Trigonal CdMn2SnO6 from first principles

This crystal was derived from CdMn2SiO6 (P-3m1; itself made from InMnO3 by substitution) by replacing Si by Sn.

How was it computed?
Structure relaxed by PBEsol in the program Quantum ESPRESSO. Relaxed separately: the machine-learned potential PET-OMat-S.

Computing times, on virtual CPUs of a shared server
Method | k-points | One run
PBEsol (Quantum ESPRESSO) | 11×11×3 | 3 min on 8 CPUs
PET-OMat-S | n/a | under 1 s on 1 CPU
One run is the wall time to compute the 10-atom cell from scratch, at fixed geometry with those k-points, plus any analysis of its bands, orbitals and charges, which differs between methods.

A machine-learned potential finds that this structure, once disturbed, distorts and gains at least 8 meV per atom. PBEsol often misses the gap of magnetic compounds like this one. The formation energy's elemental references include antiferromagnetic fcc Mn. The spins were started parallel, and another order may lie lower.

Where are the atoms?
The crystal is trigonal (P-3m1). Its primitive cell in JSON:
{"lattice_angstrom": [[3.4286, 0.0, 0.0], [-1.7143, 2.9692, 0.0], [0.0, 0.0, 11.5652]], "species": ["O", "O", "O", "O", "O", "O", "Sn", "Mn", "Mn", "Cd"], "fractional": [[0.6667, 0.3333, 0.4255], [0.3333, 0.6667, 0.5745], [0.3333, 0.6667, 0.9], [0.6667, 0.3333, 0.1], [0.0, 0.0, 0.2739], [0.0, 0.0, 0.7261], [0.0, 0.0, 0.5], [0.6667, 0.3333, 0.2529], [0.3333, 0.6667, 0.7471], [0.0, 0.0, 0.0]]}

What is known of its stability?
At 0 K, PET-OMat-S finds it unstable, with imaginary vibration in a supercell of 40 atoms (down to 78i cm⁻¹).

What does the calculation predict?
Method | Formation energy (eV/atom) | Spin moment per atom (μB) | Volume per atom (Å³) | Bulk modulus (GPa)
PBEsol | −1.475 | 0.77 | 11.77 | n/a
PET-OMat-S | n/a | n/a | 12.49 | 139

It has no band gap in PBEsol. mBJ in the program VASP has no result, as it failed a test of convergence.